Relaxed structures: TaVMn

In TaVMn, every V atom was replaced by Ti, Cr or Nb. Each began in the structure of TaVMn, and the atoms and the lattice relaxed within its symmetry.

TaVMn (Imma), relaxed in vdW-DF3-opt1 (Quantum ESPRESSO):
{"group": "Imma", "cell": {"a": 4.927, "b": 4.935, "c": 6.748}, "sites": [["Mn", "4a", 0, 0, 0], ["Ta", "4e", 0, 0.25, 0.6297], ["V", "4c", 0.25, 0.25, 0.25]]}

TaVMn (Imma), relaxed in r2SCAN+rVV10 (our DFT code):
{"group": "Imma", "cell": {"a": 4.941, "b": 4.977, "c": 6.722}, "sites": [["Mn", "4d", 0.25, 0.25, 0.75], ["Ta", "4e", 0, 0.25, 0.3807], ["V", "4a", 0, 0, 0]]}

TaVMn (Imma), relaxed in HSE06 (our DFT code):
{"group": "Imma", "cell": {"a": 5.021, "b": 5.121, "c": 6.442}, "sites": [["Mn", "4d", 0.25, 0.25, 0.75], ["Ta", "4e", 0, 0.25, 0.3866], ["V", "4a", 0, 0, 0]]}

TaVMn (Imma), relaxed in HSE12 (our DFT code) (doubtful: it relaxed to a cell whose proportions differ from the given one's by over 8%):
{"group": "Imma", "cell": {"a": 5.04, "b": 5.167, "c": 6.36}, "sites": [["Mn", "4d", 0.25, 0.25, 0.75], ["Ta", "4e", 0, 0.25, 0.3875], ["V", "4a", 0, 0, 0]]}

TaTiMn (Imma), relaxed in r2SCAN (our DFT code):
{"group": "Imma", "cell": {"a": 4.946, "b": 5.242, "c": 6.878}, "sites": [["Mn", "4d", 0.25, 0.25, 0.75], ["Ta", "4e", 0, 0.25, 0.3813], ["Ti", "4a", 0, 0, 0]]}

TaTiMn (Imma), relaxed in vdW-DF3-opt1 (Quantum ESPRESSO):
{"group": "Imma", "cell": {"a": 4.929, "b": 5.176, "c": 6.856}, "sites": [["Mn", "4d", 0.25, 0.25, 0.75], ["Ta", "4e", 0, 0.25, 0.3808], ["Ti", "4a", 0, 0, 0]]}

TaTiMn (Imma), relaxed in r2SCAN+rVV10 (our DFT code):
{"group": "Imma", "cell": {"a": 4.934, "b": 5.223, "c": 6.863}, "sites": [["Mn", "4d", 0.25, 0.25, 0.75], ["Ta", "4e", 0, 0.25, 0.3812], ["Ti", "4a", 0, 0, 0]]}

TaTiMn (Imma), relaxed in HSE12 (our DFT code) (doubtful: it relaxed to a cell whose proportions differ from the given one's by over 8%):
{"group": "Imma", "cell": {"a": 5.107, "b": 5.41, "c": 6.48}, "sites": [["Mn", "4d", 0.25, 0.25, 0.75], ["Ta", "4e", 0, 0.25, 0.3937], ["Ti", "4a", 0, 0, 0]]}

TaCrMn (Imma), spin-polarized, relaxed in PBEsol (our DFT code):
{"group": "Imma", "cell": {"a": 4.746, "b": 4.893, "c": 6.765}, "sites": [["Cr", "4c", 0.25, 0.25, 0.25], ["Mn", "4a", 0, 0, 0], ["Ta", "4e", 0, 0.25, 0.6241]]}

TaCrMn (Imma), spin-polarized, relaxed in r2SCAN+rVV10 (our DFT code):
{"group": "Imma", "cell": {"a": 4.767, "b": 4.947, "c": 6.869}, "sites": [["Cr", "4c", 0.25, 0.25, 0.25], ["Mn", "4a", 0, 0, 0], ["Ta", "4e", 0, 0.25, 0.6223]]}

TaNbMn (Imma), spin-polarized, relaxed in r2SCAN (our DFT code):
{"group": "Imma", "cell": {"a": 5.177, "b": 5.215, "c": 7.196}, "sites": [["Mn", "4d", 0.25, 0.25, 0.75], ["Nb", "4a", 0, 0, 0], ["Ta", "4e", 0, 0.25, 0.3775]]}

TaNbMn (Imma), spin-polarized, relaxed in r2SCAN+rVV10 (our DFT code):
{"group": "Imma", "cell": {"a": 5.16, "b": 5.207, "c": 7.16}, "sites": [["Mn", "4d", 0.25, 0.25, 0.75], ["Nb", "4a", 0, 0, 0], ["Ta", "4e", 0, 0.25, 0.3777]]}

TaNbMn (Imma), spin-polarized, relaxed in HSE06 (our DFT code) (doubtful):
{"group": "Imma", "cell": {"a": 5.164, "b": 5.285, "c": 7.436}, "sites": [["Mn", "4a", 0, 0, 0], ["Nb", "4d", 0.25, 0.25, 0.75], ["Ta", "4e", 0, 0.25, 0.3729]]}

TaNbMn (Imma), held on the lattice of TaVMn, relaxed in r2SCAN (our DFT code):
{"group": "Imma", "cell": {"a": 4.954, "b": 4.994, "c": 6.731}, "sites": [["Mn", "4d", 0.25, 0.25, 0.75], ["Nb", "4a", 0, 0, 0], ["Ta", "4e", 0, 0.25, 0.384]]}

TaNbMn (Imma), held on the lattice of TaVMn, relaxed in PBEsol (our DFT code):
{"group": "Imma", "cell": {"a": 4.916, "b": 4.923, "c": 6.762}, "sites": [["Mn", "4a", 0, 0, 0], ["Nb", "4c", 0.25, 0.25, 0.25], ["Ta", "4e", 0, 0.25, 0.6324]]}

TaNbMn (Imma), held on the lattice of TaVMn, relaxed in r2SCAN+rVV10 (our DFT code):
{"group": "Imma", "cell": {"a": 4.941, "b": 4.977, "c": 6.722}, "sites": [["Mn", "4d", 0.25, 0.25, 0.75], ["Nb", "4a", 0, 0, 0], ["Ta", "4e", 0, 0.25, 0.3838]]}

TaNbMn (Imma), held on the lattice of TaVMn, relaxed in HSE12 (our DFT code) (doubtful: it relaxed to a cell whose proportions differ from the given one's by over 8%):
{"group": "Imma", "cell": {"a": 5.043, "b": 5.164, "c": 6.359}, "sites": [["Mn", "4d", 0.25, 0.25, 0.75], ["Nb", "4a", 0, 0, 0], ["Ta", "4e", 0, 0.25, 0.3916]]}
